Monoclinic CaBiBO4 from first principles

This crystal was modelled from BaBiBO4 (C2/m) by replacing Ba by Ca.

r2SCAN: meta-GGA DFT (our DFT code), gave the structure
HSE06: hybrid DFT (our DFT code), at the r2SCAN geometry
PBEsol: plane-wave DFT (our DFT code), relaxed for itself

Computing times, on virtual CPUs of a shared AMD EPYC server
Method | k-points | One run
r2SCAN (our DFT code) | 6×6×4 | 89 s on 1 CPU
PBEsol (our DFT code) | 6×6×4 | 44 s on 1 CPU
TM (VASP) | 6×6×4 | not given
M05-2X (VASP) | 3×3×3 | not given
HSE06 (our DFT code) | 3×3×3 | 97 s on 1 CPU
One run is the wall time to compute the 14-atom cell from scratch, at fixed geometry with those k-points, plus any analysis of its bands, orbitals and charges, which differs between methods.

The cell's proportions changed by 46% as it relaxed. Spin-orbit coupling is left out of the properties listed below, though the crystal holds Bi.

The crystal is monoclinic (C2/m). Its primitive cell in extended XYZ format, in Å:
14
Lattice="5.2413 -2.5373 -0.7179 5.2413 2.5373 -0.7179 -1.7532 0 7.3518" pbc="T T T"
B -0.252 0 5.044
B 8.981 0 0.872
O -1.375 0 5.897
O 10.105 0 0.019
O 2.042 0 6.745
O 6.687 0 -0.829
O 5.486 -1.322 3.968
O 3.243 1.322 1.948
O 3.243 -1.322 1.948
O 5.486 1.322 3.968
Ca 1.779 0 0.615
Ca 6.95 0 5.301
Bi 4.936 0 1.156
Bi 3.793 0 4.76

Property | r2SCAN | HSE06 | PBEsol
Band gap (eV) | 4.07 | 4.78 | 3.38
Formation energy (eV/atom) | −2.358 | n/a | −2.248
Volume per atom (Å³) | 13.51 | n/a | 13.09
Mean static permittivity | 19.9 | n/a | 23.1
Harmonic-mean electron mass (m_e) | 0.696 | n/a | 0.636
Harmonic-mean hole mass (m_e) | 1.18 | n/a | 1.06

In r2SCAN the gap is nearly direct; the valence edge is mainly O p; the conduction edge is mainly Bi p. M05-2X typically makes a semiconductor's gap 2.1 eV too wide. The hybrid M05-2X in the program VASP disagrees on the band gap, giving 8.04 eV.

At 0 K, r2SCAN finds no imaginary vibration at the zone centre, though PBEsol finds almost no stiffness against one strain.